Relaxed structures: HfZr3CN3

A uniaxial stress strained HfZr3CN3 along [001]. Positive strain is tensile. Indices refer to the conventional cell of the ordered crystal (Amm2). The atoms and the rest of the lattice relaxed, so that the only stress is the imposed one.

HfZr3CN3 (Amm2), -1.2% uniaxial strain along [001], relaxed in PBEsol (VASP):
{"group": "Amm2", "cell": {"a": 3.234, "b": 6.484, "c": 9.027}, "sites": [["C", "2b", 0.5, 0, 0.4983], ["Hf", "2b", 0.5, 0, 0.2509], ["N", "2b", 0.5, 0, 0.0029], ["N", "4d", 0, 0.244, 0.2495], ["Zr", "2b", 0.5, 0, 0.7491], ["Zr", "4d", 0, 0.2476, 0.4999]]}

HfZr3CN3 (Amm2), -2.4% uniaxial strain along [001], relaxed in PBEsol (VASP):
{"group": "Amm2", "cell": {"a": 3.241, "b": 6.495, "c": 8.917}, "sites": [["C", "2b", 0.5, 0, 0.4984], ["Hf", "2b", 0.5, 0, 0.2503], ["N", "2b", 0.5, 0, 0.0027], ["N", "4d", 0, 0.244, 0.2495], ["Zr", "2b", 0.5, 0, 0.7497], ["Zr", "4d", 0, 0.2471, 0.4999]]}

HfZr3CN3 (Amm2), -3.6% uniaxial strain along [001], relaxed in PBEsol (VASP):
{"group": "Amm2", "cell": {"a": 3.249, "b": 6.506, "c": 8.807}, "sites": [["C", "2b", 0.5, 0, 0.4986], ["Hf", "2b", 0.5, 0, 0.2498], ["N", "2b", 0.5, 0, 0.0025], ["N", "4d", 0, 0.2439, 0.2495], ["Zr", "2b", 0.5, 0, 0.7502], ["Zr", "4d", 0, 0.2466, 0.4999]]}

HfZr3CN3 (Amm2), -3.6% uniaxial strain along [001], other dimensions held, relaxed in PBEsol (VASP):
{"group": "Amm2", "cell": {"a": 3.227, "b": 6.474, "c": 8.807}, "sites": [["C", "2b", 0.5, 0, 0.4986], ["Hf", "2b", 0.5, 0, 0.25], ["N", "2b", 0.5, 0, 0.0026], ["N", "4d", 0, 0.2441, 0.2495], ["Zr", "2b", 0.5, 0, 0.75], ["Zr", "4d", 0, 0.247, 0.4999]]}
